YCuCoGe2 (I-4m2)

YCuCoGe2 was derived from YMnNiGe2 (I-4m2) by replacing Ni by Co, then replacing Mn by Cu.

How was it computed?
PBEsol: plane-wave DFT (VASP), gave the structure
MACE-MPA-0: machine-learned potential, relaxed for itself
MGGAC: meta-GGA DFT (VASP), at the PBEsol geometry

Computing times, on virtual CPUs of a shared AMD EPYC server
Method | k-points | One run
PBEsol (VASP) | 10×10×10 | not given
MGGAC (VASP) | 10×10×10 | not given
r2SCAN (GPAW) | 10×10×10 | 12 min on 8 CPUs
MACE-MPA-0 | n/a | under 1 s on 1 CPU
PBEsol+DMFT (w2dynamics) | 12×12×12 | not given
One run is the wall time to compute the 5-atom cell from scratch, at fixed geometry with those k-points, plus any analysis of its bands, orbitals and charges, which differs between methods. DMFT's k-points and times are for primitive cells, which can have fewer atoms, and one run covers its bands and all the iterations of its loop.

The anisotropy is the energy with the spins across an axis, as a mean over such directions, less that with them along it. Here that axis is the crystal's main axis of symmetry. It is the spin-orbit part alone, with no dipolar or shape energy, for a perfectly ordered crystal at 0 K, from the magnetic force theorem on a finer k-mesh than the one listed (in the first method, 17×17×17). In tests on 17 metals, PBEsol gave the measured sign for 16, but came within a factor of two for only 10. MGGAC is a meta-GGA whose exchange comes from a model hole and depends on the kinetic energy density alone. Bulk YCuCoGe2 was computed with parallel spins. At its relaxed geometry under PBEsol, one antiparallel start ends about 15 meV per magnetic atom higher, and no other order was tried.

Where are the atoms?
The crystal is tetragonal (I-4m2). Its primitive cell in extended XYZ format, in Å:
5
Lattice="-3.9988 0 0 0 3.9988 0 1.9994 -1.9994 -4.9662" pbc="T T T"
Cu 0 1.999 -2.483
Co -1.999 0 -2.483
Ge -1.999 1.999 -1.246
Ge 0 0 -3.721
Y 0 0 0

What does the calculation predict?
Method | Formation energy (eV/atom) | Spin moment per atom (μB) | Volume per atom (Å³) | Magnetocrystalline anisotropy (positive for an easy axis), in meV/atom
PBEsol | −0.566 | 0.12 | 15.88 | 0.041
MACE-MPA-0 | −0.520 | n/a | 16.52 | n/a
MGGAC | n/a | 0.34 | n/a | n/a

It has no band gap in PBEsol. Dynamical mean-field theory (PBEsol+DMFT in w2dynamics; U = 7.3 eV and J = 0.88 eV on Co d) describes the paramagnet at 600 K. Such results depend on U and J. The paramagnet is a Fermi liquid. It has a mass enhancement of 1.8 and no large unscreened d moment.

What is known of its stability?
At 0 K, MACE-MPA-0 finds no imaginary vibration in a supercell of 40 atoms.